Relaxed structures: NbWSTe3

In NbWSTe3, one Te atom in 12 (site 3 of 3) was replaced by As or Sb. All runs used one cell of 24 atoms, in which the atoms and the lattice relaxed.

As substituting for Te (site 3 of 3) in NbWSTe3 (P3m1), 1 in 12, relaxed in r2SCAN+rVV10 (VASP):
{"group": "P3m1", "cell": {"a": 6.965, "c": 13.716}, "sites": [["As", "1a", 0, 0, 0.8683], ["Nb", "1c", "2/3", "1/3", 0.7478], ["Nb", "3d", 0.1604, 0.3208, 0.7476], ["S", "1c", "2/3", "1/3", 0.369], ["S", "3d", 0.1671, 0.3342, 0.3691], ["Te", "1a", 0, 0, 0.603], ["Te", "1c", "2/3", "1/3", 0.1302], ["Te", "3d", 0.0005, 0.5002, 0.6082], ["Te", "3d", 0.001, 0.5005, 0.8853], ["Te", "3d", 0.1659, 0.3318, 0.1301], ["W", "1a", 0, 0, 0.266], ["W", "3d", 0.0001, 0.5001, 0.2651]]}

As substituting for Te (site 3 of 3) in NbWSTe3 (P3m1), 1 in 12, relaxed in rev-vdW-DF2 (VASP):
{"group": "P3m1", "cell": {"a": 6.903, "c": 13.684}, "sites": [["As", "1a", 0, 0, 0.8758], ["Nb", "1c", "2/3", "1/3", 0.7475], ["Nb", "3d", 0.1598, 0.3195, 0.7471], ["S", "1c", "2/3", "1/3", 0.3707], ["S", "3d", 0.1669, 0.3339, 0.3709], ["Te", "1a", 0, 0, 0.6001], ["Te", "1c", "2/3", "1/3", 0.1278], ["Te", "3d", 0.001, 0.5005, 0.6053], ["Te", "3d", 0.0012, 0.5006, 0.888], ["Te", "3d", 0.166, 0.3319, 0.1275], ["W", "1a", 0, 0, 0.266], ["W", "3d", 0.0003, 0.5001, 0.2653]]}

Sb substituting for Te (site 3 of 3) in NbWSTe3 (P3m1), 1 in 12, relaxed in r2SCAN+rVV10 (VASP):
{"group": "P3m1", "cell": {"a": 6.897, "c": 14.032}, "sites": [["Nb", "1c", "2/3", "1/3", 0.7435], ["Nb", "3d", 0.1584, 0.3167, 0.7388], ["S", "1c", "2/3", "1/3", 0.3705], ["S", "3d", 0.1666, 0.3333, 0.3704], ["Sb", "1a", 0, 0, 0.8947], ["Te", "1a", 0, 0, 0.5963], ["Te", "1c", "2/3", "1/3", 0.135], ["Te", "3d", 0.0021, 0.501, 0.6051], ["Te", "3d", 0.167, 0.3341, 0.1352], ["Te", "3d", 0.5, 0.0001, 0.8793], ["W", "1a", 0, 0, 0.268], ["W", "3d", 0.5001, 0.0002, 0.2685]]}

Sb substituting for Te (site 3 of 3) in NbWSTe3 (P3m1), 1 in 12, relaxed in rev-vdW-DF2 (VASP):
{"group": "P3m1", "cell": {"a": 6.866, "c": 13.951}, "sites": [["Nb", "1c", "2/3", "1/3", 0.744], ["Nb", "3d", 0.1594, 0.3187, 0.7397], ["S", "1c", "2/3", "1/3", 0.372], ["S", "3d", 0.1666, 0.3333, 0.3718], ["Sb", "1a", 0, 0, 0.8975], ["Te", "1a", 0, 0, 0.5948], ["Te", "1c", "2/3", "1/3", 0.132], ["Te", "3d", 0.0014, 0.5007, 0.603], ["Te", "3d", 0.1671, 0.3341, 0.1323], ["Te", "3d", 0.5001, 0.0002, 0.8824], ["W", "1a", 0, 0, 0.2676], ["W", "3d", 0.5002, 0.0003, 0.2681]]}
